Relaxed structures: CdZrN2

One point defect at a time was put into CdZrN2: Cd-on-Zr antisite; Cd vacancy; Cu interstitial. The perfect cell has 28 atoms. Its lattice was held, and the atoms relaxed.

CdZrN2 (R-3m), relaxed in PBEsol (Quantum ESPRESSO):
{"group": "R-3m", "cell": {"a": 3.307, "c": 16.056}, "sites": [["Cd", "3b", 0, 0, 0.5], ["N", "6c", 0, 0, 0.2627], ["Zr", "3a", 0, 0, 0]]}

A neutral Cd-on-Zr antisite in CdZrN2 (R-3m), 28-atom cell, relaxed in PBEsol (Quantum ESPRESSO):
{"group": "R-3", "cell": {"a": 8.75, "c": 16.056}, "sites": [["Cd", "3a", 0, 0, 0], ["Cd", "3b", 0, 0, 0.5], ["Cd", "18f", 0.0524, 0.2356, 0.1646], ["N", "6c", 0, 0, 0.264], ["N", "18f", 0.0459, 0.2365, 0.4032], ["N", "18f", 0.0509, 0.254, 0.9232], ["Zr", "18f", 0.0505, 0.2407, 0.6671]]}

A neutral Cd vacancy in CdZrN2 (R-3m), 28-atom cell, spin-polarized, relaxed in PBEsol (Quantum ESPRESSO):
{"group": "R-3", "cell": {"a": 8.75, "c": 16.056}, "sites": [["Cd", "18f", 0.0533, 0.2474, 0.6672], ["N", "6c", 0, 0, 0.2351], ["N", "18f", 0.0473, 0.2365, 0.4283], ["N", "18f", 0.0499, 0.2457, 0.9019], ["Zr", "3b", 0, 0, 0.5], ["Zr", "18f", 0.0456, 0.2334, 0.1617]]}

A neutral Cu interstitial in CdZrN2 (R-3m), 28-atom cell, relaxed in PBEsol (Quantum ESPRESSO):
{"group": "R3", "cell": {"a": 8.75, "c": 16.056}, "sites": [["Cd", "3a", 0, 0, 0.7848], ["Cd", "9b", 0.0279, 0.2371, 0.455], ["Cd", "9b", 0.0983, 0.7301, 0.782], ["Cu", "3a", 0, 0, 0.1422], ["N", "3a", 0, 0, 0.0224], ["N", "3a", 0, 0, 0.5457], ["N", "9b", 0.0406, 0.2344, 0.689], ["N", "9b", 0.0458, 0.2295, 0.2158], ["N", "9b", 0.1395, 0.7115, 0.0255], ["N", "9b", 0.1492, 0.7194, 0.5512], ["Zr", "3a", 0, 0, 0.2997], ["Zr", "9b", 0.047, 0.2367, 0.9549], ["Zr", "9b", 0.1456, 0.7196, 0.2817]]}
